Crystal record: NbCr (R-3m)

This crystal was built from NbMn (R-3m; itself made from Nb by substitution) by replacing Mn by Cr.

How was it computed?
VASP relaxed the cell in PBE, with PBE PAW potentials (Cr_pv, Nb_sv), a 500 eV cutoff, Gaussian smearing of 0.1 eV.

Computing times, on virtual CPUs of a shared server
Method | k-points | One run
PBE (VASP) | 15×15×15 | 69 s on 1 CPU
One run is the wall time to compute the 2-atom cell from scratch, at fixed geometry with those k-points, plus any analysis of its bands, orbitals and charges, which differs between methods.

A machine-learned potential finds that this structure, once disturbed, distorts and gains at least 247 meV per atom. The density of states is a broadened average over interpolated bands, and can be 20% or more from the value at the Fermi level itself. The properties listed below are for a state with no moment on Cr. The Fermi velocity is from interpolated bands, which at times puts it 10 to 20% too low.

Where are the atoms?
data_NbCr
_symmetry_space_group_name_H-M 'R-3m'
_symmetry_Int_Tables_number 166
_cell_length_a 3.011
_cell_length_b 3.011
_cell_length_c 11.735
_cell_angle_alpha 90
_cell_angle_beta 90
_cell_angle_gamma 120
loop_
_atom_site_label
_atom_site_fract_x
_atom_site_fract_y
_atom_site_fract_z
Cr1 0 0 0.5
Nb1 0 0 0

What is known of its stability?
In PBE it is unstable against its elements.

What does the calculation predict?
Property | PBE
Formation energy (eV/atom) | 0.423
Volume per atom (Å³) | 15.36
Density of states at E_F (states/eV per atom) | 1.13
Mean Fermi velocity (10⁵ m/s) | 4.3

It has no band gap in PBE, and the states at the Fermi level are mainly Cr d. The machine-learned potential SevenNet-l3i5 has no result, as it relaxes the crystal to another structure.